Relaxed structures: ZrPd4Zn5

Films of ZrPd4Zn5 with (110) faces were cut to different thicknesses. Each has the bulk's composition, and bare surfaces. Indices refer to the conventional cell of the ordered crystal (P4/mmm). The in-plane lattice was held at the bulk's, and all atoms relaxed.

ZrPd4Zn5 (P4/mmm), relaxed in PBEsol:
{"group": "P4/mmm", "cell": {"a": 3.065, "c": 15.43}, "sites": [["Pd", "2g", 0, 0, 0.2148], ["Pd", "2g", 0, 0, 0.4049], ["Zn", "1d", 0.5, 0.5, 0.5], ["Zn", "2h", 0.5, 0.5, 0.1216], ["Zn", "2h", 0.5, 0.5, 0.309], ["Zr", "1a", 0, 0, 0]]}

The (110) surface of ZrPd4Zn5 (P4/mmm), 4.3 Å film, relaxed in r2SCAN:
20
Lattice="15.5476 0 0 0 4.3589 0 0 0 15.1672" pbc="T T F"
Zn 4.831 0 6.368
Zn 7.774 0 6.364
Zn 10.716 0 6.368
Zn 1.933 0 6.5
Zn 13.615 0 6.5
Zr 0 2.179 6.554
Pd 3.384 2.179 6.592
Pd 12.163 2.179 6.592
Pd 6.306 2.179 6.66
Pd 9.242 2.179 6.66
Pd 6.306 0 8.507
Pd 9.242 0 8.507
Zr 0 0 8.614
Pd 3.384 0 8.575
Pd 12.163 0 8.575
Zn 1.933 2.179 8.667
Zn 13.615 2.179 8.667
Zn 4.831 2.179 8.799
Zn 7.774 2.179 8.803
Zn 10.716 2.179 8.799

The (110) surface of ZrPd4Zn5 (P4/mmm), 4.3 Å film, relaxed in PBEsol:
20
Lattice="15.4301 0 0 0 4.3344 0 0 0 15.1672" pbc="T T F"
Zn 4.786 0 6.357
Zn 7.715 0 6.358
Zn 10.644 0 6.357
Zn 1.9 0 6.471
Zn 13.53 0 6.471
Zr 0 2.167 6.572
Pd 3.341 2.167 6.617
Pd 12.089 2.167 6.617
Pd 6.252 2.167 6.674
Pd 9.178 2.167 6.674
Pd 6.252 0 8.494
Pd 9.178 0 8.494
Zr 0 0 8.595
Pd 3.341 0 8.551
Pd 12.089 0 8.551
Zn 1.9 2.167 8.696
Zn 13.53 2.167 8.696
Zn 4.786 2.167 8.81
Zn 7.715 2.167 8.809
Zn 10.644 2.167 8.81

The (110) surface of ZrPd4Zn5 (P4/mmm), 6.5 Å film, relaxed in r2SCAN:
30
Lattice="15.5476 0 0 0 4.3589 0 0 0 17.3343" pbc="T T F"
Zn 1.961 0 6.448
Zn 4.829 0 6.425
Zn 7.774 0 6.436
Zn 10.719 0 6.425
Zn 13.587 0 6.448
Zr 0 2.179 6.579
Pd 3.325 2.179 6.575
Pd 6.296 2.179 6.607
Pd 9.251 2.179 6.607
Pd 12.223 2.179 6.575
Zr 0 0 8.667
Pd 3.376 0 8.667
Pd 6.3 0 8.667
Pd 9.248 0 8.667
Pd 12.172 0 8.667
Zn 1.91 2.179 8.667
Zn 4.812 2.179 8.667
Zn 7.774 2.179 8.667
Zn 10.735 2.179 8.667
Zn 13.638 2.179 8.667
Pd 6.296 2.179 10.727
Pd 9.251 2.179 10.727
Zr 0 2.179 10.755
Pd 3.325 2.179 10.759
Pd 12.223 2.179 10.759
Zn 1.961 0 10.887
Zn 4.829 0 10.909
Zn 7.774 0 10.898
Zn 10.719 0 10.909
Zn 13.587 0 10.887

The (110) surface of ZrPd4Zn5 (P4/mmm), 6.5 Å film, relaxed in PBEsol:
30
Lattice="15.4301 0 0 0 4.3344 0 0 0 17.3343" pbc="T T F"
Zn 1.93 0 6.447
Zn 4.79 0 6.43
Zn 7.715 0 6.441
Zn 10.64 0 6.43
Zn 13.5 0 6.447
Zr 0 2.167 6.608
Pd 3.295 2.167 6.585
Pd 6.247 2.167 6.616
Pd 9.183 2.167 6.616
Pd 12.135 2.167 6.585
Zr 0 0 8.667
Pd 3.335 0 8.667
Pd 6.248 0 8.667
Pd 9.182 0 8.667
Pd 12.095 0 8.667
Zn 1.887 2.167 8.667
Zn 4.772 2.167 8.667
Zn 7.715 2.167 8.667
Zn 10.658 2.167 8.667
Zn 13.543 2.167 8.667
Zr 0 2.167 10.726
Pd 3.295 2.167 10.749
Pd 6.247 2.167 10.718
Pd 9.183 2.167 10.718
Pd 12.135 2.167 10.749
Zn 1.93 0 10.887
Zn 4.79 0 10.905
Zn 7.715 0 10.893
Zn 10.64 0 10.905
Zn 13.5 0 10.887

The (110) surface of ZrPd4Zn5 (P4/mmm), 8.7 Å film, relaxed in r2SCAN:
40
Lattice="15.5476 0 0 0 4.3589 0 0 0 19.5015" pbc="T T F"
Zn 1.97 0 6.417
Zn 4.816 0 6.423
Zn 7.774 0 6.407
Zn 10.732 0 6.423
Zn 13.578 0 6.417
Zr 0 2.179 6.452
Pd 3.345 2.179 6.598
Pd 6.302 2.179 6.638
Pd 9.245 2.179 6.638
Pd 12.203 2.179 6.598
Zr 0 0 8.588
Pd 6.292 0 8.633
Pd 9.256 0 8.633
Pd 3.331 0 8.675
Pd 12.216 0 8.675
Zn 1.871 2.179 8.662
Zn 4.81 2.179 8.714
Zn 7.774 2.179 8.729
Zn 10.738 2.179 8.714
Zn 13.677 2.179 8.662
Zn 1.871 0 10.84
Zn 4.81 0 10.787
Zn 7.774 0 10.773
Zn 10.738 0 10.787
Zn 13.677 0 10.84
Pd 3.331 2.179 10.826
Pd 12.216 2.179 10.826
Zr 0 2.179 10.913
Pd 6.292 2.179 10.869
Pd 9.256 2.179 10.869
Pd 3.345 0 12.904
Pd 6.302 0 12.864
Pd 9.245 0 12.864
Pd 12.203 0 12.904
Zr 0 0 13.049
Zn 1.97 2.179 13.084
Zn 4.816 2.179 13.078
Zn 7.774 2.179 13.094
Zn 10.732 2.179 13.078
Zn 13.578 2.179 13.084

The (110) surface of ZrPd4Zn5 (P4/mmm), 8.7 Å film, relaxed in PBEsol:
40
Lattice="15.4301 0 0 0 4.3344 0 0 0 19.5015" pbc="T T F"
Zn 1.939 0 6.416
Zn 4.776 0 6.424
Zn 7.715 0 6.407
Zn 10.654 0 6.424
Zn 13.491 0 6.416
Zr 0 2.167 6.485
Pd 3.312 2.167 6.626
Pd 12.118 2.167 6.626
Pd 6.252 2.167 6.659
Pd 9.178 2.167 6.659
Zr 0 0 8.59
Pd 6.243 0 8.627
Pd 9.188 0 8.627
Pd 3.296 0 8.665
Pd 12.135 0 8.665
Zn 1.843 2.167 8.683
Zn 4.77 2.167 8.732
Zn 7.715 2.167 8.744
Zn 10.661 2.167 8.732
Zn 13.587 2.167 8.683
Zn 1.843 0 10.819
Zn 4.77 0 10.769
Zn 7.715 0 10.757
Zn 10.661 0 10.769
Zn 13.587 0 10.819
Pd 3.296 2.167 10.836
Pd 12.135 2.167 10.836
Zr 0 2.167 10.912
Pd 6.243 2.167 10.874
Pd 9.188 2.167 10.874
Pd 6.252 0 12.842
Pd 9.178 0 12.842
Pd 3.312 0 12.876
Pd 12.118 0 12.876
Zr 0 0 13.016
Zn 1.939 2.167 13.085
Zn 4.776 2.167 13.078
Zn 7.715 2.167 13.094
Zn 10.654 2.167 13.078
Zn 13.491 2.167 13.085
